Tetragonal ScFe2Si3 from first principles

The starting structure is that of ScNi2Si3 (I4/mmm), with Ni replaced by Fe.

VASP relaxed the atoms and the lattice in PBE, with PBE PAW potentials (Si, Sc_sv, Fe_pv), a 520 eV cutoff, Gaussian smearing of 0.1 eV and 7×7×1 k-points along the computed cell's own vectors. The spins are collinear and spin–orbit coupling is left out, so no moment has an orbital part. An atom's moment is the part within a sphere round it, so the atoms' moments needn't add up to the cell's. In a test, such moments on V to Ni lay typically 0.2 to 0.4 μB from measured ordered moments. In a test, a search of spin orders like the one below ended with antiparallel spins for three in four known antiferromagnets, and with parallel ones for seven in eight ferromagnets.

Computing times, on virtual CPUs of a shared Intel Xeon server
Method | k-points | Work | Runs | Total CPU time
PBE (VASP) | 7×7×1 | 1 cell of 24 atoms, relaxed | 8 | 3.2 h
A total includes any relaxation, mostly from another method's geometry, and further runs for band edges, spin states, other properties or references, whose cells and meshes can differ.

A machine-learned potential finds that the relaxed structure, once disturbed, distorts and gains about 18 meV per atom or more. The PBE formation energy is against the pure elements, each relaxed by the same method, and has no fitted corrections. In a test on known compounds, such values lay typically 0.05 eV per atom from measured enthalpies, and over 0.18 in one case of ten. It doesn't show whether the crystal is stable against other compounds.

The crystal is tetragonal (I4/mmm). Its 24-atom cell in POSCAR format:
ScFe2Si3
1.0
0 -3.7867 0
-3.7867 0 0
0 0 -24.2407
Si Sc Fe
12 4 8
Direct
0.5 0 0.0492
0 0.5 0.0492
0 0.5 0.4508
0.5 0.5 0.1906
0 0 0.3094
0.5 0 0.4508
0 0.5 0.5492
0.5 0 0.5492
0.5 0 0.9508
0 0 0.6906
0.5 0.5 0.8094
0 0.5 0.9508
0 0 0.1489
0.5 0.5 0.3511
0.5 0.5 0.6489
0 0 0.8511
0.5 0 0.25
0 0.5 0.25
0.5 0.5 0.0968
0 0 0.4032
0 0.5 0.75
0.5 0 0.75
0 0 0.5968
0.5 0.5 0.9032

Spin moments in μB, in the same order of atoms:
PBE: 0.01 0.01 0.01 −0.05 −0.05 0.01 −0.01 −0.01 −0.01 0.05 0.05 −0.01 0.05 0.05 −0.05 −0.05 1.68 1.68 0.17 0.17 −1.68 −1.68 −0.17 −0.17

Net spin moment of the 24-atom cell: PBE gives 0.00 μB
Formation energy: PBE gives −0.460 eV/atom
Volume: PBE gives 14.48 Å³ per atom

In PBE the state given has antiparallel spins that cancel, and no gap or one of under 0.1 eV. Its spins started with sizes of 3 μB on some of the Fe. The cell was doubled to hold this order. The crystal was first relaxed from a start with parallel spins, and two other patterns of signs were then tried at that geometry. The lower lay 1 meV per atom of Fe below the first state, so it was relaxed in its turn and is the one given. The first had parallel spins, with a net moment of 7.39 μB for this cell. So small a difference leaves the true order open. The relaxation kept the symmetry of the atoms and their starting spins. Any distortions of under 0.02 Å were then averaged out.